Relaxed structures: HfTi2Ga2

Films of HfTi2Ga2 with (100) faces were cut to different thicknesses. Each has the bulk's composition, and bare surfaces. Indices refer to the conventional cell of the ordered crystal (P4/mbm). The in-plane lattice was held at the bulk's, and all atoms relaxed.

HfTi2Ga2 (P4/mbm), relaxed in r2SCAN+SOC:
{"group": "P4/mbm", "cell": {"a": 7.246, "c": 3.251}, "sites": [["Ga", "4g", 0.1232, 0.3768, 0], ["Hf", "2a", 0, 0, 0], ["Ti", "4h", 0.1763, 0.6763, 0.5]]}

The (100) surface of HfTi2Ga2 (P4/mbm), 3.6 Å film, relaxed in r2SCAN:
5
Lattice="7.2518 0 0 0 3.248 0 0 0 15.5475" pbc="T T F"
Ga 2.827 0 6.697
Ti 5.036 1.624 6.763
Hf 0 0 7.774
Ti 2.216 1.624 8.784
Ga 4.424 0 8.85

The (100) surface of HfTi2Ga2 (P4/mbm), 3.6 Å film, relaxed in PBEsol:
5
Lattice="7.2118 0 0 0 3.2099 0 0 0 15.5475" pbc="T T F"
Ga 2.821 0 6.695
Ti 5.037 1.605 6.779
Hf 0 0 7.774
Ti 2.174 1.605 8.769
Ga 4.391 0 8.852

The (100) surface of HfTi2Ga2 (P4/mbm), 3.6 Å film, relaxed in r2SCAN+SOC:
5
Lattice="7.246 0 0 0 3.2506 0 0 0 15.5475" pbc="T T F"
Ga 2.826 0 6.699
Ti 5.031 1.625 6.762
Hf 0 0 7.774
Ga 4.42 0 8.848
Ti 2.215 1.625 8.786

The (100) surface of HfTi2Ga2 (P4/mbm), 7.2 Å film, relaxed in r2SCAN:
10
Lattice="7.2518 0 0 0 3.248 0 0 0 19.1534" pbc="T T F"
Ti 4.943 1.624 6.63
Ga 2.766 0 6.791
Hf 7.196 0 7.767
Ga 4.498 0 8.709
Ti 2.352 1.624 9.007
Ti 5.978 1.624 10.147
Ga 0.872 0 10.444
Hf 3.57 0 11.386
Ga 6.392 0 12.362
Ti 1.317 1.624 12.524

The (100) surface of HfTi2Ga2 (P4/mbm), 7.2 Å film, relaxed in PBEsol:
10
Lattice="7.2118 0 0 0 3.2099 0 0 0 19.1534" pbc="T T F"
Ti 4.94 1.605 6.644
Ga 2.75 0 6.788
Hf 7.156 0 7.793
Ga 4.468 0 8.706
Ti 2.322 1.605 8.999
Ti 5.928 1.605 10.155
Ga 0.862 0 10.447
Hf 3.55 0 11.36
Ga 6.355 0 12.365
Ti 1.334 1.605 12.51

The (100) surface of HfTi2Ga2 (P4/mbm), 7.2 Å film, relaxed in r2SCAN+SOC:
10
Lattice="7.246 0 0 0 3.2506 0 0 0 19.1534" pbc="T T F"
Ti 4.94 1.625 6.634
Ga 2.764 0 6.79
Hf 7.191 0 7.767
Ga 4.494 0 8.711
Ti 2.349 1.625 9.005
Ti 5.972 1.625 10.149
Ga 0.871 0 10.443
Hf 3.568 0 11.386
Ga 6.387 0 12.363
Ti 1.317 1.625 12.52

The (100) surface of HfTi2Ga2 (P4/mbm), 10.8 Å film, relaxed in r2SCAN:
15
Lattice="7.2518 0 0 0 3.248 0 0 0 22.7593" pbc="T T F"
Ti 4.968 1.624 6.61
Ga 2.79 0 6.775
Hf 7.214 0 7.762
Ga 4.509 0 8.691
Ti 2.349 1.624 8.987
Ti 6.005 1.624 10.095
Ga 0.908 0 10.486
Hf 3.626 0 11.38
Ga 6.343 0 12.274
Ti 1.246 1.624 12.664
Ti 4.903 1.624 13.772
Ga 2.742 0 14.068
Hf 0.038 0 14.997
Ga 4.461 0 15.984
Ti 2.284 1.624 16.15

The (100) surface of HfTi2Ga2 (P4/mbm), 10.8 Å film, relaxed in PBEsol:
15
Lattice="7.2118 0 0 0 3.2099 0 0 0 22.7593" pbc="T T F"
Ti 4.971 1.605 6.638
Ga 2.78 0 6.78
Hf 7.179 0 7.797
Ga 4.479 0 8.703
Ti 2.327 1.605 8.99
Ti 5.969 1.605 10.099
Ga 0.907 0 10.494
Hf 3.606 0 11.38
Ga 6.305 0 12.266
Ti 1.243 1.605 12.66
Ti 4.885 1.605 13.769
Ga 2.732 0 14.057
Hf 0.033 0 14.962
Ga 4.432 0 15.979
Ti 2.241 1.605 16.121

The (100) surface of HfTi2Ga2 (P4/mbm), 10.8 Å film, relaxed in r2SCAN+SOC:
15
Lattice="7.246 0 0 0 3.2506 0 0 0 22.7593" pbc="T T F"
Ti 4.966 1.625 6.616
Ga 2.788 0 6.776
Hf 7.211 0 7.763
Ga 4.507 0 8.694
Ti 2.347 1.625 8.989
Ti 6 1.625 10.097
Ga 0.907 0 10.485
Hf 3.623 0 11.38
Ga 6.339 0 12.274
Ti 1.246 1.625 12.662
Ti 4.899 1.625 13.77
Ga 2.739 0 14.066
Hf 0.035 0 14.996
Ga 4.458 0 15.983
Ti 2.28 1.625 16.143

The (100) surface of HfTi2Ga2 (P4/mbm), 14.4 Å film, relaxed in r2SCAN:
20
Lattice="7.2518 0 0 0 3.248 0 0 0 26.3652" pbc="T T F"
Ti 4.954 1.624 6.606
Ga 2.774 0 6.771
Hf 7.203 0 7.746
Ga 4.499 0 8.683
Ti 2.346 1.624 8.988
Ti 5.993 1.624 10.082
Ga 0.894 0 10.467
Hf 3.609 0 11.376
Ga 6.345 0 12.256
Ti 1.267 1.624 12.645
Ti 4.893 1.624 13.72
Ga 2.719 0 14.109
Hf 7.235 0 14.99
Ga 4.52 0 15.898
Ti 2.367 1.624 16.284
Ti 5.972 1.624 17.377
Ga 0.873 0 17.682
Hf 3.577 0 18.62
Ga 6.4 0 19.594
Ti 1.328 1.624 19.759

The (100) surface of HfTi2Ga2 (P4/mbm), 14.4 Å film, relaxed in PBEsol:
20
Lattice="7.2118 0 0 0 3.2099 0 0 0 26.3652" pbc="T T F"
Ti 4.953 1.605 6.644
Ga 2.76 0 6.788
Hf 7.164 0 7.791
Ga 4.466 0 8.705
Ti 2.323 1.605 9.004
Ti 5.954 1.605 10.093
Ga 0.889 0 10.485
Hf 3.587 0 11.384
Ga 6.308 0 12.259
Ti 1.262 1.605 12.648
Ti 4.868 1.605 13.717
Ga 2.702 0 14.106
Hf 7.193 0 14.981
Ga 4.495 0 15.88
Ti 2.348 1.605 16.272
Ti 5.928 1.605 17.361
Ga 0.86 0 17.66
Hf 3.558 0 18.575
Ga 6.366 0 19.577
Ti 1.347 1.605 19.721

The (100) surface of HfTi2Ga2 (P4/mbm), 14.4 Å film, relaxed in r2SCAN+SOC:
20
Lattice="7.246 0 0 0 3.2506 0 0 0 26.3652" pbc="T T F"
Ti 4.952 1.625 6.613
Ga 2.772 0 6.773
Hf 7.199 0 7.749
Ga 4.496 0 8.687
Ti 2.343 1.625 8.989
Ti 5.987 1.625 10.085
Ga 0.893 0 10.469
Hf 3.606 0 11.377
Ga 6.339 0 12.257
Ti 1.266 1.625 12.645
Ti 4.889 1.625 13.72
Ga 2.716 0 14.108
Hf 7.229 0 14.988
Ga 4.516 0 15.896
Ti 2.364 1.625 16.281
Ti 5.966 1.625 17.376
Ga 0.873 0 17.678
Hf 3.576 0 18.616
Ga 6.395 0 19.593
Ti 1.329 1.625 19.752
